Computed properties of Tl4Ga4SeSTe6 (Amm2)

This crystal was modelled from In2Ga2SeTe3 (Fmm2; itself made from InGaTe2 by substitution) by replacing In by Tl, then rearranging the Se and Te atoms into a pattern of space group Cmcm, then replacing 50% of the Se by S in an ordered pattern.

VASP relaxed the cell in PBE, with PBE PAW potentials (S, Ga_d, Se, Te, Tl_d), a 450 eV cutoff, Gaussian smearing of 0.02 eV. That geometry also served for the hybrid PBE0@PBE (GPAW).

Computing times, on virtual CPUs of a shared server
Method | k-points | One run
PBE (VASP) | 4×3×3 | not given
TASK (GPAW) | 4×3×3 | 6.5 min on 4 CPUs
PBE0@PBE (GPAW) | 2×2×2 | 2.2 min on 4 CPUs
One run is the wall time to compute the 16-atom cell from scratch, at fixed geometry with those k-points, plus any analysis of its bands, orbitals and charges, which differs between methods.

Spin-orbit coupling is left out of the properties listed below, though the crystal holds Te and Tl. The formation energy's elemental references include the S8 molecule.

The crystal is orthorhombic (Amm2). Its primitive cell in extended XYZ format, in Å:
16
Lattice="0 -6.8041 0 6.0024 0 -6.0816 5.9485 0 6.1343" pbc="T T T"
Ga 5.949 -5.196 6.082
Ga 5.976 -1.827 -0.027
Ga 5.949 -1.702 6.082
Ga 5.976 -5.071 -0.027
S 5.983 -3.449 -1.7
Te 5.958 -0.047 3.975
Te 2.035 -3.449 -0.02
Te 7.993 -0.047 -0.045
Te 5.966 -3.449 2.112
Te 9.916 -3.449 0.015
Te 3.959 -0.047 -0.063
Tl 3.097 -1.751 -3.095
Tl 8.882 -5.147 -3.07
Tl 3.097 -5.147 -3.095
Tl 8.882 -1.751 -3.07
Se 5.995 -0.047 -4.292

At 0 K, the machine-learned potential MACE-MPA-0 finds a vibration that is very soft or unstable.

Property | PBE | PBE0@PBE
Band gap (eV) | 0.58 | 1.64
Formation energy (eV/atom) | −0.411 | n/a
Volume per atom (Å³) | 31.04 | n/a
Harmonic-mean electron mass (m_e) | 0.542 | n/a

In PBE the gap is direct in this ordered cell; the valence edge is mainly Te p and Tl s; the conduction edge is mainly Tl p. Local-orbital PBE in the program CP2K has no result, as its relaxation didn't settle in 14 steps.